Relaxed structures: CdHgZn2Te4

In CdHgZn2Te4, one Hg atom in 4 was replaced by Ga or In. All runs used one cell of 32 atoms, in which the atoms and the lattice relaxed.

Ga substituting for Hg in CdHgZn2Te4 (I-4), 1 in 4, relaxed in PBEsol (VASP):
{"group": "I-4", "cell": {"a": 8.92, "c": 24.887}, "sites": [["Cd", "8g", 0.2491, 0.2492, 0.8753], ["Ga", "2a", 0, 0, 0], ["Hg", "2b", 0, 0, 0.5], ["Hg", "2c", 0, 0.5, 0.25], ["Hg", "2d", 0, 0.5, 0.75], ["Te", "8g", 0.0116, 0.7616, 0.3132], ["Te", "8g", 0.0117, 0.2602, 0.061], ["Te", "8g", 0.012, 0.7634, 0.8125], ["Te", "8g", 0.0122, 0.2622, 0.5629], ["Zn", "4e", 0, 0, 0.2509], ["Zn", "4f", 0, 0.5, 0.5007], ["Zn", "8g", 0.2486, 0.2494, 0.1248]]}

In substituting for Hg in CdHgZn2Te4 (I-4), 1 in 4, relaxed in PBEsol (VASP):
{"group": "I-4", "cell": {"a": 8.955, "c": 24.978}, "sites": [["Cd", "8g", 0.2479, 0.7505, 0.6259], ["Hg", "2b", 0, 0, 0.5], ["Hg", "2c", 0, 0.5, 0.25], ["Hg", "2d", 0, 0.5, 0.75], ["In", "2a", 0, 0, 0], ["Te", "8g", 0.0115, 0.764, 0.3119], ["Te", "8g", 0.0117, 0.2702, 0.0643], ["Te", "8g", 0.0119, 0.2617, 0.5628], ["Te", "8g", 0.0123, 0.7626, 0.8131], ["Zn", "4e", 0, 0, 0.2492], ["Zn", "4f", 0, 0.5, 0.5014], ["Zn", "8g", 0.2478, 0.2484, 0.6258]]}
